Computed properties of In2GaB2P5 (R3m)

This crystal was modelled from In2GaAl2P5 (R3m; itself made from AlP by substitution) by replacing Al by B.

Method
The geometry is from r2SCAN (our DFT code, 500 eV cutoff) under symmetry constraints. Values from PBEsol (our DFT code) and the machine-learned potential PET-OMat-S follow a separate relaxation.

Computing times, on virtual CPUs of a shared Intel Xeon (Granite Rapids) server
Method | k-points | One run
r2SCAN (our DFT code) | 9×9×9 | 4 min on 2 CPUs
r2SCAN (VASP) | 9×9×9 | not given
PBEsol (our DFT code) | 9×9×9 | 3 min on 2 CPUs
PET-OMat-S | n/a | under 1 s on 1 CPU
One run is the wall time to compute the 10-atom cell from scratch, at fixed geometry with those k-points, plus any analysis of its bands, orbitals and charges, which differs between methods.

The formation energy's elemental references include orthorhombic P. The density of states is a broadened average over interpolated bands, and can be 20% or more from the value at the Fermi level itself.

Structure
The crystal is trigonal, R3m (No. 160, hexagonal axes), with a = 3.720 Å, c = 47.007 Å. Its sites are B 3a (0, 0, 0.6028), 3a (0, 0, 0.4022); P 3a (0, 0, 0.6441), 3a (0, 0, 0.2565), 3a (0, 0, 0.8446), 3a (0, 0, 0.4437), 3a (0, 0, 0.0558); Ga 3a (0, 0, 0.7955); In 3a (0, 0, 0.0021), 3a (0, 0, 0.2026).

Properties
Band gap (eV): r2SCAN gives 0.18, PBEsol gives 0.00
Formation energy (eV/atom): r2SCAN gives −0.044, PBEsol gives 0.041, PET-OMat-S gives 0.043
Volume per atom (Å³): r2SCAN gives 18.78, PBEsol gives 18.44, PET-OMat-S gives 18.94
Bulk modulus (GPa): PET-OMat-S gives 79
Density of states at E_F (states/eV per atom): PBEsol gives 0.07

The r2SCAN gap is so narrow that the bands may be crossed or inverted.

Stability
At 0 K, PET-OMat-S finds no imaginary vibration in a supercell of 40 atoms.